BiNS2Cl6 (Immm)

BiNS2Cl6 was modelled from SbNS2Cl6 (Immm) by replacing Sb by Bi.

We optimised the atoms and lattice with plane-wave HSE06+D3 in VASP, keeping the symmetry. We then ran G0W0@HSE06 (VASP) on the result. For comparison we relaxed it with r2SCAN+D3(BJ) (VASP).

Computing times, on virtual CPUs of a shared Intel Xeon server
Method | k-points | One run
HSE06+D3 (VASP) | 3×3×3 | 6.2 min on 16 CPUs
r2SCAN+D3(BJ) (VASP) | 5×5×5 | 6.9 min on 1 CPU
r2SCAN+D4 (VASP) | 5×5×5 | 8.1 min on 1 CPU
TASK (VASP) | 5×5×5 | 5.6 min on 1 CPU
SOGGA11-X (VASP) | 3×3×3 | 2.8 min on 16 CPUs
G0W0@HSE06 (VASP) | 2×2×2 | 24 min on 16 CPUs
evGW0@r2SCAN (VASP) | 2×2×2 | 38 min on 16 CPUs
One run is the wall time to compute the 10-atom cell from scratch, at fixed geometry with those k-points, plus any analysis of its bands, orbitals and charges, which differs between methods. Semilocal runs correct the energies, forces and stresses of HSE06+D3 (VASP) for a coarse k-mesh, and a single run's time leaves them out.

The G0W0@HSE06 gap is rough, as its basis and k-mesh aren't fully converged. Spin-orbit coupling is left out of the properties listed below, though the crystal holds Bi. The formation energy's elemental references include the S8 molecule. HSE06+D3 (VASP): In tests on layered crystals, this functional mostly had a layer's own lattice within 1%, but put the layers 2 to 3% too far apart. The HSE06+D3 k-mesh is coarse, which can put its gap about 0.05 eV off.

The crystal is orthorhombic (Immm). Its primitive cell in POSCAR format:
BiNS2Cl6
1.0
-3.6324 4.0456 4.7839
3.6324 -4.0456 4.7839
3.6324 4.0456 -4.7839
N S Cl Bi
1 2 6 1
Direct
0.5 0.5 0
0.6823 0.5 0.1823
0.3177 0.5 0.8177
0.3047 0 0.3047
0.6953 0 0.6953
0.1812 0.426 0.2448
0.8188 0.574 0.7552
0.1812 0.9364 0.7552
0.8188 0.0636 0.2448
0 0 0

Bi has 6 Cl at 2.47 to 2.48 Å.

Property | HSE06+D3 | G0W0@HSE06 | r2SCAN+D3(BJ)
Band gap (eV) | 1.71 | 3.04 | 0.53
Formation energy (eV/atom) | n/a | n/a | −0.415
Volume per atom (Å³) | 28.12 | n/a | 26.11
Harmonic-mean electron mass (m_e) | 0.568 | n/a | 0.421
Harmonic-mean hole mass (m_e) | n/a | n/a | 1.33

In HSE06+D3 the valence edge is mainly Cl p; the conduction edge is mainly Cl p and Bi s. The self-consistent evGW0@r2SCAN in the program VASP gives a band gap of 2.90 eV.

At 0 K, the machine-learned potential PET-OMAD-S+D3(BJ) finds a vibration that is very soft or unstable.